Relaxed structures: CoPd2Ni

In CoPd2Ni, one Ni atom in 8 was replaced by Mn, Zn or Pt. All runs used one cell of 32 atoms, in which the atoms and the lattice relaxed.

CoPd2Ni (Cmmm), spin-polarized, relaxed in PBEsol:
{"group": "Cmmm", "cell": {"a": 5.307, "b": 7.212, "c": 2.647}, "sites": [["Co", "2d", 0, 0, 0.5], ["Ni", "2c", 0, 0.5, 0.5], ["Pd", "4e", 0.25, 0.25, 0]]}

Mn substituting for Ni in CoPd2Ni (Cmmm), 1 in 8, spin-polarized, relaxed in PBEsol:
{"group": "Fmmm", "cell": {"a": 10.6, "b": 10.625, "c": 14.486}, "sites": [["Co", "8d", 0.25, 0, 0.25], ["Co", "8e", 0.25, 0.25, 0], ["Co", "8h", 0, 0.2452, 0], ["Co", "8i", 0, 0, 0.2505], ["Mn", "4b", 0, 0, 0.5], ["Ni", "4a", 0, 0, 0], ["Ni", "8c", 0, 0.25, 0.25], ["Ni", "8f", 0.25, 0.25, 0.25], ["Ni", "8g", 0.2491, 0, 0], ["Pd", "32p", 0.125, 0.1248, 0.1255], ["Pd", "32p", 0.1254, 0.1258, 0.3747]]}

Mn substituting for Ni in CoPd2Ni (Cmmm), 1 in 8, spin-polarized, relaxed in r2SCAN:
{"group": "Fmmm", "cell": {"a": 10.792, "b": 10.807, "c": 14.5}, "sites": [["Co", "8d", 0.25, 0, 0.25], ["Co", "8e", 0.25, 0.25, 0], ["Co", "8h", 0, 0.2465, 0], ["Co", "8i", 0, 0, 0.2506], ["Mn", "4b", 0, 0, 0.5], ["Ni", "4a", 0, 0, 0], ["Ni", "8c", 0, 0.25, 0.25], ["Ni", "8f", 0.25, 0.25, 0.25], ["Ni", "8g", 0.2488, 0, 0], ["Pd", "32p", 0.1251, 0.1244, 0.1249], ["Pd", "32p", 0.1255, 0.126, 0.374]]}

Zn substituting for Ni in CoPd2Ni (Cmmm), 1 in 8, spin-polarized, relaxed in PBEsol:
{"group": "Fmmm", "cell": {"a": 10.618, "b": 10.649, "c": 14.415}, "sites": [["Co", "8d", 0.25, 0, 0.25], ["Co", "8e", 0.25, 0.25, 0], ["Co", "8h", 0, 0.2428, 0], ["Co", "8i", 0, 0, 0.2509], ["Ni", "4a", 0, 0, 0], ["Ni", "8c", 0, 0.25, 0.25], ["Ni", "8f", 0.25, 0.25, 0.25], ["Ni", "8g", 0.2463, 0, 0], ["Pd", "32p", 0.125, 0.1249, 0.1259], ["Pd", "32p", 0.1255, 0.1258, 0.3752], ["Zn", "4b", 0, 0, 0.5]]}

Pt substituting for Ni in CoPd2Ni (Cmmm), 1 in 8, spin-polarized, relaxed in PBEsol:
{"group": "Fmmm", "cell": {"a": 10.607, "b": 10.633, "c": 14.556}, "sites": [["Co", "8d", 0.25, 0, 0.25], ["Co", "8e", 0.25, 0.25, 0], ["Co", "8h", 0, 0.2493, 0], ["Co", "8i", 0, 0, 0.2491], ["Ni", "4a", 0, 0, 0], ["Ni", "8c", 0, 0.25, 0.25], ["Ni", "8f", 0.25, 0.25, 0.25], ["Ni", "8g", 0.2496, 0, 0], ["Pd", "32p", 0.1245, 0.1246, 0.1247], ["Pd", "32p", 0.1267, 0.1267, 0.3717], ["Pt", "4b", 0, 0, 0.5]]}
